Ta6In5 (P63/mmc)

The starting structure is that of Ta6Ga5 (P6_3/mmc), with Ga replaced by In.

Structure relaxed by PBE in a DFT program. Also run on that structure: r2SCAN. Relaxed separately: the machine-learned potential SevenNet-0.

Computing times, on virtual CPUs of a shared Intel Xeon (Granite Rapids) server
Method | k-points | One run
PBE | 4×4×6 | 2.8 min on 1 CPU
r2SCAN | 4×4×6 | 49 s on 2 CPUs
SevenNet-0 | n/a | under 1 s on 1 CPU
One run is the wall time to compute the 22-atom cell from scratch, at fixed geometry with those k-points, plus any analysis of its bands, orbitals and charges, which differs between methods.

The density of states is a broadened average over interpolated bands, and can be 20% or more from the value at the Fermi level itself.

Property | PBE | SevenNet-0 | r2SCAN
Formation energy (eV/atom) | 0.197 | 0.190 | n/a
Volume per atom (Å³) | 20.10 | 20.51 | n/a
Bulk modulus (GPa) | n/a | 123 | n/a
Density of states within 0.4 eV of E_F (states/eV per atom) | 0.51 | n/a | 0.45

It has no band gap in PBE, and the states at the Fermi level are mainly Ta d.

At 0 K, SevenNet-0 finds a vibration that is very soft or unstable. In PBE it is unstable against its elements.

The crystal is hexagonal, P63/mmc (No. 194), with a = 9.464 Å, c = 5.702 Å. Its sites are In 2a (0, 0, 0), 2c (1/3, 2/3, 1/4), 6h (0.4061, 0.2031, 1/4); Ta 6g (0, 1/2, 0), 6h (0.1595, 0.3191, 1/4).